Relaxed structures: InGaAl4N3P3

A uniaxial stress strained InGaAl4N3P3 along [100]. Positive strain is tensile. Indices refer to the conventional cell of the ordered crystal (Cm). The atoms and the rest of the lattice relaxed, so that the only stress is the imposed one.

InGaAl4N3P3 (Cm), relaxed in r2SCAN:
{"group": "Cm", "cell": {"a": 18.54, "b": 3.553, "c": 5.755, "beta": 90.1}, "sites": [["Al", "2a", 0.128, 0, 0.5403], ["Al", "2a", 0.2101, 0, 0.035], ["Al", "2a", 0.4004, 0.5, 0.9629], ["Al", "2a", 0.4418, 0, 0.5455], ["Ga", "2a", 0.2631, 0.5, 0.467], ["In", "2a", 0.059, 0.5, 0.9696], ["N", "2a", 0.1213, 0, 0.8695], ["N", "2a", 0.2145, 0, 0.3672], ["N", "2a", 0.4422, 0, 0.8722], ["P", "2a", 0.0597, 0.5, 0.4067], ["P", "2a", 0.2749, 0.5, 0.8752], ["P", "2a", 0.3849, 0.5, 0.369]]}

InGaAl4N3P3 (Cm), relaxed in r2SCAN+D4:
{"group": "Cm", "cell": {"a": 18.484, "b": 3.541, "c": 5.739, "beta": 90.11}, "sites": [["Al", "2a", 0.1281, 0, 0.5406], ["Al", "2a", 0.2101, 0, 0.0351], ["Al", "2a", 0.4004, 0.5, 0.9627], ["Al", "2a", 0.4418, 0, 0.5454], ["Ga", "2a", 0.2631, 0.5, 0.4668], ["In", "2a", 0.059, 0.5, 0.9697], ["N", "2a", 0.1213, 0, 0.8698], ["N", "2a", 0.2146, 0, 0.3673], ["N", "2a", 0.4421, 0, 0.8724], ["P", "2a", 0.0597, 0.5, 0.4066], ["P", "2a", 0.275, 0.5, 0.875], ["P", "2a", 0.3849, 0.5, 0.3687]]}

InGaAl4N3P3 (Cm), relaxed in r2SCAN0+SOC:
{"group": "Cm", "cell": {"a": 18.456, "b": 3.533, "c": 5.729, "beta": 90.12}, "sites": [["Al", "2a", 0.1282, 0, 0.5413], ["Al", "2a", 0.2097, 0, 0.0353], ["Al", "2a", 0.4006, 0.5, 0.9625], ["Al", "2a", 0.442, 0, 0.5459], ["Ga", "2a", 0.2628, 0.5, 0.4659], ["In", "2a", 0.0591, 0.5, 0.9697], ["N", "2a", 0.1208, 0, 0.8703], ["N", "2a", 0.2146, 0, 0.3675], ["N", "2a", 0.4428, 0, 0.8722], ["P", "2a", 0.0598, 0.5, 0.4059], ["P", "2a", 0.2749, 0.5, 0.8746], ["P", "2a", 0.3848, 0.5, 0.369]]}

InGaAl4N3P3 (Cm), -3% uniaxial strain along [100], relaxed in r2SCAN:
{"group": "Cm", "cell": {"a": 17.984, "b": 3.591, "c": 5.79, "beta": 90.06}, "sites": [["Al", "2a", 0.1283, 0, 0.4557], ["Al", "2a", 0.21, 0, 0.9629], ["Al", "2a", 0.4, 0.5, 0.0385], ["Al", "2a", 0.4415, 0, 0.4529], ["Ga", "2a", 0.2633, 0.5, 0.536], ["In", "2a", 0.0589, 0.5, 0.0264], ["N", "2a", 0.1196, 0, 0.1293], ["N", "2a", 0.2159, 0, 0.6341], ["N", "2a", 0.4407, 0, 0.1289], ["P", "2a", 0.0616, 0.5, 0.5929], ["P", "2a", 0.273, 0.5, 0.1284], ["P", "2a", 0.3873, 0.5, 0.6339]]}

InGaAl4N3P3 (Cm), -3% uniaxial strain along [100], relaxed in PBEsol:
{"group": "Cm", "cell": {"a": 17.946, "b": 3.587, "c": 5.79, "beta": 90.02}, "sites": [["Al", "2a", 0.1284, 0, 0.4548], ["Al", "2a", 0.21, 0, 0.9623], ["Al", "2a", 0.4005, 0.5, 0.0395], ["Al", "2a", 0.4414, 0, 0.4524], ["Ga", "2a", 0.2629, 0.5, 0.5372], ["In", "2a", 0.0589, 0.5, 0.0259], ["N", "2a", 0.1191, 0, 0.1285], ["N", "2a", 0.2162, 0, 0.6339], ["N", "2a", 0.4409, 0, 0.1275], ["P", "2a", 0.0616, 0.5, 0.5937], ["P", "2a", 0.273, 0.5, 0.1296], ["P", "2a", 0.3872, 0.5, 0.6346]]}

InGaAl4N3P3 (Cm), -3% uniaxial strain along [100], relaxed in r2SCAN+D4:
{"group": "Cm", "cell": {"a": 17.929, "b": 3.58, "c": 5.774, "beta": 90.06}, "sites": [["Al", "2a", 0.0586, 0.5, 0.5471], ["Al", "2a", 0.0999, 0, 0.9612], ["Al", "2a", 0.2899, 0.5, 0.0372], ["Al", "2a", 0.3717, 0.5, 0.5446], ["Ga", "2a", 0.2368, 0, 0.4638], ["In", "2a", 0.4412, 0, 0.9738], ["N", "2a", 0.0593, 0.5, 0.8714], ["N", "2a", 0.284, 0.5, 0.3659], ["N", "2a", 0.3805, 0.5, 0.871], ["P", "2a", 0.1128, 0, 0.3657], ["P", "2a", 0.2269, 0, 0.8713], ["P", "2a", 0.4384, 0, 0.4071]]}

InGaAl4N3P3 (Cm), -3% uniaxial strain along [100], relaxed in HSE06:
{"group": "Cm", "cell": {"a": 17.963, "b": 3.587, "c": 5.784, "beta": 90.07}, "sites": [["Al", "2a", 0.1284, 0, 0.4547], ["Al", "2a", 0.2097, 0, 0.9627], ["Al", "2a", 0.4001, 0.5, 0.0392], ["Al", "2a", 0.4417, 0, 0.4524], ["Ga", "2a", 0.263, 0.5, 0.5377], ["In", "2a", 0.0589, 0.5, 0.0265], ["N", "2a", 0.1191, 0, 0.1285], ["N", "2a", 0.2159, 0, 0.6341], ["N", "2a", 0.4412, 0, 0.1284], ["P", "2a", 0.0618, 0.5, 0.5932], ["P", "2a", 0.2729, 0.5, 0.1286], ["P", "2a", 0.3874, 0.5, 0.6339]]}

InGaAl4N3P3 (Cm), -3% uniaxial strain along [100], relaxed in r2SCAN0+SOC:
{"group": "Cm", "cell": {"a": 17.902, "b": 3.571, "c": 5.764, "beta": 90.04}, "sites": [["Al", "2a", 0.1285, 0, 0.4546], ["Al", "2a", 0.2097, 0, 0.9625], ["Al", "2a", 0.4002, 0.5, 0.0391], ["Al", "2a", 0.4417, 0, 0.4526], ["Ga", "2a", 0.263, 0.5, 0.5371], ["In", "2a", 0.0589, 0.5, 0.0263], ["N", "2a", 0.1191, 0, 0.1285], ["N", "2a", 0.2159, 0, 0.6338], ["N", "2a", 0.4413, 0, 0.1289], ["P", "2a", 0.0617, 0.5, 0.5935], ["P", "2a", 0.2729, 0.5, 0.129], ["P", "2a", 0.3871, 0.5, 0.634]]}

InGaAl4N3P3 (Cm), -1.5% uniaxial strain along [100], relaxed in r2SCAN:
{"group": "Cm", "cell": {"a": 18.263, "b": 3.571, "c": 5.773, "beta": 90.03}, "sites": [["Al", "2a", 0.1281, 0, 0.5423], ["Al", "2a", 0.2101, 0, 0.0361], ["Al", "2a", 0.4002, 0.5, 0.9622], ["Al", "2a", 0.4417, 0, 0.5462], ["Ga", "2a", 0.2632, 0.5, 0.4656], ["In", "2a", 0.0589, 0.5, 0.9716], ["N", "2a", 0.1205, 0, 0.8701], ["N", "2a", 0.2152, 0, 0.3666], ["N", "2a", 0.4415, 0, 0.8716], ["P", "2a", 0.0606, 0.5, 0.4068], ["P", "2a", 0.274, 0.5, 0.8734], ["P", "2a", 0.386, 0.5, 0.3675]]}

InGaAl4N3P3 (Cm), -1.5% uniaxial strain along [100], relaxed in PBEsol:
{"group": "Cm", "cell": {"a": 18.224, "b": 3.566, "c": 5.773, "beta": 90.08}, "sites": [["Al", "2a", 0.1282, 0, 0.543], ["Al", "2a", 0.21, 0, 0.0366], ["Al", "2a", 0.4007, 0.5, 0.9613], ["Al", "2a", 0.4416, 0, 0.5467], ["Ga", "2a", 0.2628, 0.5, 0.4645], ["In", "2a", 0.059, 0.5, 0.972], ["N", "2a", 0.12, 0, 0.8708], ["N", "2a", 0.2154, 0, 0.3668], ["N", "2a", 0.4418, 0, 0.873], ["P", "2a", 0.0605, 0.5, 0.4059], ["P", "2a", 0.2741, 0.5, 0.8725], ["P", "2a", 0.3858, 0.5, 0.3669]]}

InGaAl4N3P3 (Cm), -1.5% uniaxial strain along [100], relaxed in r2SCAN+D4:
{"group": "Cm", "cell": {"a": 18.206, "b": 3.56, "c": 5.758, "beta": 90.03}, "sites": [["Al", "2a", 0.1282, 0, 0.5425], ["Al", "2a", 0.2101, 0, 0.0361], ["Al", "2a", 0.4002, 0.5, 0.962], ["Al", "2a", 0.4416, 0, 0.5462], ["Ga", "2a", 0.2632, 0.5, 0.4654], ["In", "2a", 0.0589, 0.5, 0.9718], ["N", "2a", 0.1204, 0, 0.8703], ["N", "2a", 0.2153, 0, 0.3666], ["N", "2a", 0.4414, 0, 0.8719], ["P", "2a", 0.0606, 0.5, 0.4068], ["P", "2a", 0.2741, 0.5, 0.8732], ["P", "2a", 0.386, 0.5, 0.3672]]}

InGaAl4N3P3 (Cm), -1.5% uniaxial strain along [100], relaxed in HSE06:
{"group": "Cm", "cell": {"a": 18.241, "b": 3.567, "c": 5.768, "beta": 90.02}, "sites": [["Al", "2a", 0.1283, 0, 0.5431], ["Al", "2a", 0.2097, 0, 0.0362], ["Al", "2a", 0.4003, 0.5, 0.9616], ["Al", "2a", 0.4419, 0, 0.5468], ["Ga", "2a", 0.2629, 0.5, 0.4639], ["In", "2a", 0.059, 0.5, 0.9715], ["N", "2a", 0.12, 0, 0.8708], ["N", "2a", 0.2152, 0, 0.3666], ["N", "2a", 0.442, 0, 0.8721], ["P", "2a", 0.0607, 0.5, 0.4064], ["P", "2a", 0.2739, 0.5, 0.8733], ["P", "2a", 0.3862, 0.5, 0.3676]]}

InGaAl4N3P3 (Cm), -1.5% uniaxial strain along [100], relaxed in r2SCAN0+SOC:
{"group": "Cm", "cell": {"a": 18.179, "b": 3.551, "c": 5.747, "beta": 90.05}, "sites": [["Al", "2a", 0.1283, 0, 0.5433], ["Al", "2a", 0.2097, 0, 0.0364], ["Al", "2a", 0.4004, 0.5, 0.9617], ["Al", "2a", 0.4418, 0, 0.5467], ["Ga", "2a", 0.2629, 0.5, 0.4645], ["In", "2a", 0.059, 0.5, 0.9717], ["N", "2a", 0.12, 0, 0.8708], ["N", "2a", 0.2152, 0, 0.3669], ["N", "2a", 0.4421, 0, 0.8717], ["P", "2a", 0.0607, 0.5, 0.4061], ["P", "2a", 0.2739, 0.5, 0.8728], ["P", "2a", 0.3859, 0.5, 0.3675]]}

InGaAl4N3P3 (Cm), +1.5% uniaxial strain along [100], relaxed in r2SCAN:
{"group": "Cm", "cell": {"a": 18.819, "b": 3.537, "c": 5.736, "beta": 90.15}, "sites": [["Al", "2a", 0.1279, 0, 0.5385], ["Al", "2a", 0.2101, 0, 0.0338], ["Al", "2a", 0.4005, 0.5, 0.9634], ["Al", "2a", 0.442, 0, 0.5446], ["Ga", "2a", 0.263, 0.5, 0.4682], ["In", "2a", 0.0591, 0.5, 0.9677], ["N", "2a", 0.1221, 0, 0.8692], ["N", "2a", 0.2139, 0, 0.3678], ["N", "2a", 0.4427, 0, 0.8727], ["P", "2a", 0.059, 0.5, 0.4067], ["P", "2a", 0.2757, 0.5, 0.8769], ["P", "2a", 0.384, 0.5, 0.3704]]}

InGaAl4N3P3 (Cm), +1.5% uniaxial strain along [100], relaxed in PBEsol:
{"group": "Cm", "cell": {"a": 18.779, "b": 3.531, "c": 5.733, "beta": 90.23}, "sites": [["Al", "2a", 0.1279, 0, 0.5389], ["Al", "2a", 0.2101, 0, 0.0343], ["Al", "2a", 0.4011, 0.5, 0.9626], ["Al", "2a", 0.4418, 0, 0.5448], ["Ga", "2a", 0.2625, 0.5, 0.4675], ["In", "2a", 0.0592, 0.5, 0.9679], ["N", "2a", 0.1217, 0, 0.8698], ["N", "2a", 0.2141, 0, 0.3682], ["N", "2a", 0.4432, 0, 0.874], ["P", "2a", 0.0587, 0.5, 0.4056], ["P", "2a", 0.276, 0.5, 0.8765], ["P", "2a", 0.3835, 0.5, 0.37]]}

InGaAl4N3P3 (Cm), +1.5% uniaxial strain along [100], relaxed in r2SCAN+D4:
{"group": "Cm", "cell": {"a": 18.761, "b": 3.525, "c": 5.72, "beta": 90.16}, "sites": [["Al", "2a", 0.128, 0, 0.5387], ["Al", "2a", 0.2102, 0, 0.0339], ["Al", "2a", 0.4006, 0.5, 0.9632], ["Al", "2a", 0.4419, 0, 0.5445], ["Ga", "2a", 0.2629, 0.5, 0.4681], ["In", "2a", 0.0591, 0.5, 0.9678], ["N", "2a", 0.1221, 0, 0.8694], ["N", "2a", 0.214, 0, 0.3679], ["N", "2a", 0.4428, 0, 0.8729], ["P", "2a", 0.0589, 0.5, 0.4066], ["P", "2a", 0.2758, 0.5, 0.8768], ["P", "2a", 0.3839, 0.5, 0.3701]]}

InGaAl4N3P3 (Cm), +1.5% uniaxial strain along [100], relaxed in HSE06:
{"group": "Cm", "cell": {"a": 18.797, "b": 3.533, "c": 5.73, "beta": 90.15}, "sites": [["Al", "2a", 0.128, 0, 0.5392], ["Al", "2a", 0.2098, 0, 0.0339], ["Al", "2a", 0.4007, 0.5, 0.9629], ["Al", "2a", 0.4421, 0, 0.5451], ["Ga", "2a", 0.2626, 0.5, 0.4667], ["In", "2a", 0.0592, 0.5, 0.9677], ["N", "2a", 0.1216, 0, 0.8698], ["N", "2a", 0.2139, 0, 0.3678], ["N", "2a", 0.4433, 0, 0.8731], ["P", "2a", 0.0591, 0.5, 0.4062], ["P", "2a", 0.2757, 0.5, 0.8769], ["P", "2a", 0.384, 0.5, 0.3706]]}

InGaAl4N3P3 (Cm), +1.5% uniaxial strain along [100], relaxed in r2SCAN0+SOC:
{"group": "Cm", "cell": {"a": 18.733, "b": 3.517, "c": 5.71, "beta": 90.17}, "sites": [["Al", "2a", 0.1281, 0, 0.5394], ["Al", "2a", 0.2097, 0, 0.0341], ["Al", "2a", 0.4008, 0.5, 0.9631], ["Al", "2a", 0.4421, 0, 0.545], ["Ga", "2a", 0.2627, 0.5, 0.4672], ["In", "2a", 0.0592, 0.5, 0.9678], ["N", "2a", 0.1215, 0, 0.8699], ["N", "2a", 0.214, 0, 0.3681], ["N", "2a", 0.4434, 0, 0.8727], ["P", "2a", 0.0591, 0.5, 0.4058], ["P", "2a", 0.2756, 0.5, 0.8764], ["P", "2a", 0.3838, 0.5, 0.3705]]}

InGaAl4N3P3 (Cm), +3% uniaxial strain along [100], relaxed in r2SCAN:
{"group": "Cm", "cell": {"a": 19.097, "b": 3.523, "c": 5.715, "beta": 90.19}, "sites": [["Al", "2a", 0.1279, 0, 0.5368], ["Al", "2a", 0.2101, 0, 0.0327], ["Al", "2a", 0.4007, 0.5, 0.9639], ["Al", "2a", 0.4421, 0, 0.5436], ["Ga", "2a", 0.2628, 0.5, 0.4694], ["In", "2a", 0.0593, 0.5, 0.9659], ["N", "2a", 0.1228, 0, 0.8689], ["N", "2a", 0.2134, 0, 0.3683], ["N", "2a", 0.4432, 0, 0.8731], ["P", "2a", 0.0583, 0.5, 0.4069], ["P", "2a", 0.2764, 0.5, 0.8786], ["P", "2a", 0.3831, 0.5, 0.3718]]}

InGaAl4N3P3 (Cm), +3% uniaxial strain along [100], relaxed in PBEsol:
{"group": "Cm", "cell": {"a": 19.056, "b": 3.516, "c": 5.711, "beta": 90.27}, "sites": [["Al", "2a", 0.1278, 0, 0.5371], ["Al", "2a", 0.2101, 0, 0.0331], ["Al", "2a", 0.4014, 0.5, 0.9631], ["Al", "2a", 0.4419, 0, 0.5438], ["Ga", "2a", 0.2624, 0.5, 0.4688], ["In", "2a", 0.0593, 0.5, 0.966], ["N", "2a", 0.1224, 0, 0.8694], ["N", "2a", 0.2135, 0, 0.3688], ["N", "2a", 0.4438, 0, 0.8744], ["P", "2a", 0.058, 0.5, 0.4058], ["P", "2a", 0.2768, 0.5, 0.8783], ["P", "2a", 0.3825, 0.5, 0.3714]]}

InGaAl4N3P3 (Cm), +3% uniaxial strain along [100], relaxed in r2SCAN+D4:
{"group": "Cm", "cell": {"a": 19.038, "b": 3.511, "c": 5.699, "beta": 90.21}, "sites": [["Al", "2a", 0.1279, 0, 0.537], ["Al", "2a", 0.2102, 0, 0.0327], ["Al", "2a", 0.4008, 0.5, 0.9637], ["Al", "2a", 0.442, 0, 0.5436], ["Ga", "2a", 0.2628, 0.5, 0.4692], ["In", "2a", 0.0592, 0.5, 0.9659], ["N", "2a", 0.1228, 0, 0.8691], ["N", "2a", 0.2134, 0, 0.3684], ["N", "2a", 0.4433, 0, 0.8734], ["P", "2a", 0.0582, 0.5, 0.4068], ["P", "2a", 0.2765, 0.5, 0.8785], ["P", "2a", 0.383, 0.5, 0.3716]]}

InGaAl4N3P3 (Cm), +3% uniaxial strain along [100], relaxed in HSE06:
{"group": "Cm", "cell": {"a": 19.074, "b": 3.518, "c": 5.709, "beta": 90.19}, "sites": [["Al", "2a", 0.1279, 0, 0.5374], ["Al", "2a", 0.2098, 0, 0.0327], ["Al", "2a", 0.401, 0.5, 0.9635], ["Al", "2a", 0.4422, 0, 0.5442], ["Ga", "2a", 0.2624, 0.5, 0.4679], ["In", "2a", 0.0593, 0.5, 0.966], ["N", "2a", 0.1223, 0, 0.8694], ["N", "2a", 0.2133, 0, 0.3684], ["N", "2a", 0.4439, 0, 0.8737], ["P", "2a", 0.0584, 0.5, 0.4063], ["P", "2a", 0.2764, 0.5, 0.8786], ["P", "2a", 0.3831, 0.5, 0.3721]]}

InGaAl4N3P3 (Cm), +3% uniaxial strain along [100], relaxed in r2SCAN0+SOC:
{"group": "Cm", "cell": {"a": 19.01, "b": 3.503, "c": 5.689, "beta": 90.22}, "sites": [["Al", "2a", 0.128, 0, 0.5376], ["Al", "2a", 0.2097, 0, 0.0329], ["Al", "2a", 0.401, 0.5, 0.9636], ["Al", "2a", 0.4422, 0, 0.5441], ["Ga", "2a", 0.2625, 0.5, 0.4683], ["In", "2a", 0.0593, 0.5, 0.966], ["N", "2a", 0.1222, 0, 0.8695], ["N", "2a", 0.2134, 0, 0.3686], ["N", "2a", 0.444, 0, 0.8733], ["P", "2a", 0.0584, 0.5, 0.406], ["P", "2a", 0.2763, 0.5, 0.8781], ["P", "2a", 0.3829, 0.5, 0.372]]}

InGaAl4N3P3 (Cm), +3% uniaxial strain along [100], other dimensions held, relaxed in r2SCAN:
{"group": "Cm", "cell": {"a": 19.097, "b": 3.554, "c": 5.755, "beta": 90.1}, "sites": [["Al", "2a", 0.1279, 0, 0.5374], ["Al", "2a", 0.2099, 0, 0.0331], ["Al", "2a", 0.4005, 0.5, 0.964], ["Al", "2a", 0.4421, 0, 0.5441], ["Ga", "2a", 0.2629, 0.5, 0.4691], ["In", "2a", 0.0593, 0.5, 0.9666], ["N", "2a", 0.1225, 0, 0.8686], ["N", "2a", 0.2135, 0, 0.3679], ["N", "2a", 0.443, 0, 0.8723], ["P", "2a", 0.0588, 0.5, 0.407], ["P", "2a", 0.2758, 0.5, 0.8782], ["P", "2a", 0.3837, 0.5, 0.3717]]}

InGaAl4N3P3 (Cm), +3% uniaxial strain along [100], other dimensions held, relaxed in PBEsol:
{"group": "Cm", "cell": {"a": 19.056, "b": 3.548, "c": 5.753, "beta": 90.17}, "sites": [["Al", "2a", 0.1279, 0, 0.5377], ["Al", "2a", 0.2099, 0, 0.0336], ["Al", "2a", 0.4011, 0.5, 0.9631], ["Al", "2a", 0.442, 0, 0.5443], ["Ga", "2a", 0.2625, 0.5, 0.4684], ["In", "2a", 0.0593, 0.5, 0.9667], ["N", "2a", 0.1221, 0, 0.8692], ["N", "2a", 0.2137, 0, 0.3683], ["N", "2a", 0.4435, 0, 0.8736], ["P", "2a", 0.0586, 0.5, 0.4059], ["P", "2a", 0.2761, 0.5, 0.8778], ["P", "2a", 0.3832, 0.5, 0.3714]]}

InGaAl4N3P3 (Cm), +3% uniaxial strain along [100], other dimensions held, relaxed in r2SCAN+D4:
{"group": "Cm", "cell": {"a": 19.038, "b": 3.542, "c": 5.739, "beta": 90.11}, "sites": [["Al", "2a", 0.1279, 0, 0.5375], ["Al", "2a", 0.21, 0, 0.0332], ["Al", "2a", 0.4005, 0.5, 0.9638], ["Al", "2a", 0.4421, 0, 0.544], ["Ga", "2a", 0.2629, 0.5, 0.469], ["In", "2a", 0.0592, 0.5, 0.9666], ["N", "2a", 0.1225, 0, 0.8689], ["N", "2a", 0.2136, 0, 0.368], ["N", "2a", 0.443, 0, 0.8726], ["P", "2a", 0.0588, 0.5, 0.4069], ["P", "2a", 0.2759, 0.5, 0.878], ["P", "2a", 0.3836, 0.5, 0.3715]]}

InGaAl4N3P3 (Cm), +3% uniaxial strain along [100], other dimensions held, relaxed in HSE06:
{"group": "Cm", "cell": {"a": 19.074, "b": 3.549, "c": 5.749, "beta": 90.1}, "sites": [["Al", "2a", 0.1279, 0, 0.538], ["Al", "2a", 0.2096, 0, 0.0331], ["Al", "2a", 0.4007, 0.5, 0.9635], ["Al", "2a", 0.4423, 0, 0.5446], ["Ga", "2a", 0.2626, 0.5, 0.4676], ["In", "2a", 0.0594, 0.5, 0.9666], ["N", "2a", 0.122, 0, 0.8692], ["N", "2a", 0.2135, 0, 0.368], ["N", "2a", 0.4436, 0, 0.8728], ["P", "2a", 0.0589, 0.5, 0.4064], ["P", "2a", 0.2758, 0.5, 0.8781], ["P", "2a", 0.3837, 0.5, 0.372]]}

InGaAl4N3P3 (Cm), +3% uniaxial strain along [100], other dimensions held, relaxed in r2SCAN0+SOC:
{"group": "Cm", "cell": {"a": 19.01, "b": 3.533, "c": 5.729, "beta": 90.12}, "sites": [["Al", "2a", 0.128, 0, 0.5382], ["Al", "2a", 0.2095, 0, 0.0333], ["Al", "2a", 0.4008, 0.5, 0.9637], ["Al", "2a", 0.4423, 0, 0.5446], ["Ga", "2a", 0.2627, 0.5, 0.4681], ["In", "2a", 0.0594, 0.5, 0.9666], ["N", "2a", 0.1219, 0, 0.8693], ["N", "2a", 0.2136, 0, 0.3683], ["N", "2a", 0.4437, 0, 0.8725], ["P", "2a", 0.0589, 0.5, 0.406], ["P", "2a", 0.2758, 0.5, 0.8776], ["P", "2a", 0.3835, 0.5, 0.3719]]}
